Relaxed structures: SrAl4O7

In SrAl4O7, one O atom in 14 (site 4 of 4) was replaced by P, S or Se. All runs used one cell of 24 atoms, in which the atoms and the lattice relaxed.

P substituting for O (site 4 of 4) in SrAl4O7 (C2/c), 1 in 14, spin-polarized, relaxed in HSE06:
24
Lattice="-1.6569 0.0034 5.3173 6.7549 -4.5887 -0.0329 6.7158 4.533 -0.0386" pbc="T T T"
O 1.618 -0.256 0.182
O 9.088 0.495 0.438
O 7.97 -2.222 0.803
Al 7.647 -0.511 0.815
Al 10.797 0.76 0.972
Al 4.613 -0.506 1.257
Sr 6.384 2.928 1.354
O 6.204 0.223 1.546
O 4.423 -2.171 1.644
Al 1.768 0.855 1.552
O 3.471 0.53 2.192
O 11.179 -0.282 2.348
O 0.703 0.197 2.773
P 8.116 -1.43 3.363
O 7.415 2.166 3.532
Al 10.277 -0.876 3.717
Sr 5.553 -2.951 3.829
Al 7.049 0.534 3.919
Al 3.894 0.63 3.941
Al 1.007 -0.771 4.202
O 5.423 -0.209 4.331
O 4.221 2.248 4.391
O 2.651 -0.306 4.814
O 10.295 0.298 5.035

P substituting for O (site 4 of 4) in SrAl4O7 (C2/c), 1 in 14, spin-polarized, relaxed in PBEsol:
24
Lattice="-1.6656 -0.0162 5.2712 6.7528 -4.5968 -0.0275 6.7143 4.5423 -0.0666" pbc="T T T"
O 1.579 -0.271 0.202
O 9.094 0.508 0.362
O 7.963 -2.228 0.79
Al 7.679 -0.494 0.827
Al 10.799 0.766 0.901
Al 4.626 -0.512 1.282
Sr 6.38 2.961 1.317
O 4.446 -2.187 1.65
O 6.223 0.253 1.614
Al 1.753 0.86 1.563
O 3.457 0.521 2.18
O 11.193 -0.307 2.262
O 0.668 0.2 2.777
P 8.114 -1.481 3.296
O 7.412 2.151 3.444
Al 10.275 -0.898 3.629
Sr 5.538 -2.983 3.802
Al 6.988 0.496 3.754
Al 3.871 0.621 3.924
Al 0.983 -0.805 4.188
O 5.386 -0.258 4.3
O 4.247 2.247 4.334
O 2.631 -0.316 4.8
O 10.313 0.308 4.927

P substituting for O (site 4 of 4) in SrAl4O7 (C2/c), 1 in 14, spin-polarized, relaxed in r2SCAN:
24
Lattice="-1.6524 0.0022 5.314 6.741 -4.5849 -0.0306 6.7075 4.5374 -0.0365" pbc="T T T"
O 1.605 -0.263 0.187
O 9.072 0.504 0.44
O 7.945 -2.22 0.81
Al 7.636 -0.504 0.829
Al 10.781 0.771 0.968
Al 4.603 -0.497 1.258
Sr 6.371 2.925 1.358
O 4.414 -2.164 1.642
O 6.193 0.236 1.564
Al 1.756 0.853 1.555
O 3.461 0.538 2.189
O 11.166 -0.276 2.34
O 0.69 0.197 2.777
P 8.111 -1.43 3.37
O 7.421 2.163 3.531
Al 10.27 -0.871 3.711
Sr 5.535 -2.942 3.83
Al 7.035 0.53 3.91
Al 3.892 0.634 3.936
Al 1.002 -0.775 4.203
O 5.411 -0.217 4.337
O 4.247 2.252 4.376
O 2.646 -0.295 4.812
O 10.288 0.309 5.029

S substituting for O (site 4 of 4) in SrAl4O7 (C2/c), 1 in 14, relaxed in HSE06:
24
Lattice="-1.6342 0.0631 5.3778 6.7265 -4.6 -0.0643 6.6553 4.4976 0.0217" pbc="T T T"
O 1.6 -0.352 0.206
O 9.042 0.458 0.535
O 7.992 -2.311 0.666
Al 7.65 -0.627 0.987
Al 10.748 0.723 1.071
Al 4.574 -0.513 1.236
Sr 6.315 2.849 1.413
O 6.152 0.198 1.458
Al 1.765 0.819 1.523
O 4.412 -2.171 1.666
O 3.457 0.53 2.21
O 11.124 -0.301 2.459
O 0.717 0.297 2.829
S 8.09 -1.11 3.257
O 7.321 2.192 3.618
Sr 5.597 -2.849 3.821
Al 10.204 -0.838 3.834
Al 3.887 0.61 3.981
Al 0.99 -0.721 4.236
Al 7.014 0.601 4.154
O 5.428 -0.186 4.36
O 4.033 2.241 4.493
O 2.629 -0.312 4.846
O 10.23 0.302 5.165

S substituting for O (site 4 of 4) in SrAl4O7 (C2/c), 1 in 14, relaxed in PBEsol:
24
Lattice="-1.6297 0.0558 5.3625 6.7073 -4.5948 -0.0581 6.6445 4.5045 0.0178" pbc="T T T"
O 1.57 -0.373 0.225
O 9.024 0.476 0.517
O 7.968 -2.308 0.646
Al 7.632 -0.615 0.972
Al 10.732 0.742 1.05
Al 4.566 -0.5 1.257
Sr 6.304 2.866 1.412
O 6.145 0.233 1.495
Al 1.745 0.824 1.529
O 4.411 -2.166 1.687
O 3.439 0.545 2.217
O 11.117 -0.309 2.425
O 0.685 0.303 2.836
S 8.075 -1.155 3.243
O 7.325 2.188 3.577
Sr 5.566 -2.862 3.817
Al 10.189 -0.835 3.809
Al 3.877 0.616 3.985
Al 7 0.586 4.102
Al 0.976 -0.734 4.235
O 5.411 -0.211 4.363
O 4.059 2.249 4.496
O 2.617 -0.31 4.849
O 10.229 0.337 5.122

S substituting for O (site 4 of 4) in SrAl4O7 (C2/c), 1 in 14, relaxed in r2SCAN:
24
Lattice="-1.6242 0.0622 5.3774 6.7066 -4.5914 -0.0572 6.6447 4.5024 0.0301" pbc="T T T"
O 1.589 -0.36 0.213
O 9.02 0.469 0.55
O 7.965 -2.304 0.676
Al 7.633 -0.62 1.004
Al 10.727 0.739 1.078
Al 4.561 -0.5 1.239
Sr 6.302 2.845 1.427
O 6.138 0.21 1.475
Al 1.753 0.817 1.527
O 4.395 -2.159 1.669
O 3.447 0.544 2.212
O 11.106 -0.291 2.461
O 0.707 0.296 2.835
S 8.081 -1.117 3.276
O 7.33 2.19 3.628
Sr 5.574 -2.838 3.829
Al 10.193 -0.826 3.842
Al 3.887 0.619 3.981
Al 0.99 -0.723 4.24
Al 7.006 0.601 4.164
O 5.42 -0.186 4.368
O 4.056 2.247 4.494
O 2.628 -0.3 4.848
O 10.218 0.325 5.167

Se substituting for O (site 4 of 4) in SrAl4O7 (C2/c), 1 in 14, relaxed in HSE06:
24
Lattice="-1.6458 0.0608 5.3963 6.7383 -4.5828 -0.0728 6.7092 4.5412 0.0221" pbc="T T T"
O 1.622 -0.34 0.196
O 7.972 -2.294 0.635
O 9.07 0.503 0.552
Al 7.65 -0.598 0.935
Al 10.791 0.778 1.07
Al 4.578 -0.48 1.228
Sr 6.388 2.887 1.428
O 6.16 0.223 1.454
Al 1.762 0.832 1.517
O 4.397 -2.146 1.64
O 3.464 0.558 2.218
O 11.189 -0.222 2.472
O 0.712 0.277 2.813
Se 8.118 -1.19 3.304
O 7.391 2.239 3.644
Sr 5.567 -2.84 3.821
Al 10.312 -0.789 3.861
Al 3.91 0.654 3.989
Al 1.001 -0.703 4.242
Al 7.036 0.665 4.191
O 5.451 -0.146 4.387
O 4.161 2.275 4.503
O 2.637 -0.257 4.851
O 10.284 0.344 5.198

Se substituting for O (site 4 of 4) in SrAl4O7 (C2/c), 1 in 14, relaxed in PBEsol:
24
Lattice="-1.6382 0.0496 5.3802 6.7107 -4.57 -0.0622 6.6984 4.553 0.0186" pbc="T T T"
O 1.589 -0.362 0.218
O 9.043 0.529 0.54
O 7.937 -2.284 0.622
Al 7.633 -0.581 0.938
Al 10.768 0.807 1.051
Al 4.569 -0.463 1.249
Sr 6.379 2.906 1.426
O 6.153 0.264 1.491
Al 1.74 0.838 1.526
O 4.391 -2.135 1.661
O 3.443 0.576 2.224
O 11.176 -0.222 2.438
O 0.677 0.282 2.821
Se 8.101 -1.235 3.305
O 7.399 2.237 3.605
Sr 5.527 -2.843 3.818
Al 10.296 -0.778 3.838
Al 3.898 0.663 3.991
Al 7.016 0.655 4.144
Al 0.987 -0.717 4.243
O 5.429 -0.171 4.38
O 4.197 2.284 4.501
O 2.624 -0.25 4.854
O 10.28 0.39 5.155

Se substituting for O (site 4 of 4) in SrAl4O7 (C2/c), 1 in 14, relaxed in r2SCAN:
24
Lattice="-1.6361 0.0594 5.3959 6.7156 -4.5722 -0.0665 6.6988 4.5484 0.0297" pbc="T T T"
O 1.61 -0.347 0.202
O 7.937 -2.285 0.646
O 9.044 0.516 0.567
Al 7.63 -0.588 0.953
Al 10.768 0.798 1.075
Al 4.564 -0.465 1.23
Sr 6.375 2.886 1.44
O 6.145 0.239 1.475
Al 1.748 0.831 1.521
O 4.379 -2.131 1.64
O 3.452 0.574 2.218
O 11.168 -0.208 2.472
O 0.7 0.275 2.817
Se 8.109 -1.196 3.326
O 7.402 2.239 3.652
Sr 5.539 -2.824 3.828
Al 10.3 -0.774 3.868
Al 3.908 0.665 3.986
Al 1 -0.706 4.245
Al 7.026 0.666 4.2
O 5.44 -0.146 4.396
O 4.189 2.283 4.501
O 2.635 -0.242 4.852
O 10.272 0.37 5.199
